Crystal record: LiZrCu3Au (R3m)

LiZrCu3Au was built from MgZrCu4 (F-43m) by replacing Mg by Li, then replacing 25% of the Cu by Au in an ordered pattern.

How was it computed?
r2SCAN: meta-GGA DFT (VASP), gave the structure
MACE-MPA-0: machine-learned potential, relaxed for itself
MS0: meta-GGA DFT (VASP), relaxed for itself

Computing times, on virtual CPUs of a shared Intel Xeon server
Method | k-points | One run
r2SCAN (VASP) | 10×10×10 | not given
r2SCAN (GPAW) | 10×10×10 | 3.6 min on 8 CPUs
MS0 (VASP) | 10×10×10 | not given
MACE-MPA-0 | n/a | under 1 s on 1 CPU
One run is the wall time to compute the 6-atom cell from scratch, at fixed geometry with those k-points, plus any analysis of its bands, orbitals and charges, which differs between methods.

MS0 is the first meta-GGA “made simple”. The density of states is a broadened average over interpolated bands, and can be 20% or more from the value at the Fermi level itself.

Where are the atoms?
The crystal is trigonal (R3m). Its primitive cell in JSON:
{"lattice_angstrom": [[0.0, 3.4938, 3.4938], [3.6197, -0.1259, 3.6197], [3.4938, 3.4938, 0.0]], "species": ["Li", "Au", "Cu", "Cu", "Cu", "Zr"], "fractional": [[0.9952, 0.0143, 0.9952], [0.3744, 0.8767, 0.3744], [0.3757, 0.3714, 0.8772], [0.3757, 0.3714, 0.3757], [0.8772, 0.3714, 0.3757], [0.7517, 0.7448, 0.7517]]}

What is known of its stability?
At 0 K, MACE-MPA-0 finds no imaginary vibration in a supercell of 48 atoms.

What does the calculation predict?
Formation energy (eV/atom): r2SCAN gives −0.196, MACE-MPA-0 gives −0.181, MS0 gives −0.283
Volume per atom (Å³): r2SCAN gives 14.98, MACE-MPA-0 gives 15.40, MS0 gives 14.60
Bulk modulus (GPa): MACE-MPA-0 gives 109
Density of states within 0.4 eV of E_F (states/eV per atom): r2SCAN gives 0.52, MS0 gives 0.50

It has no band gap in r2SCAN, and the states at the Fermi level are mainly Zr d and Cu d.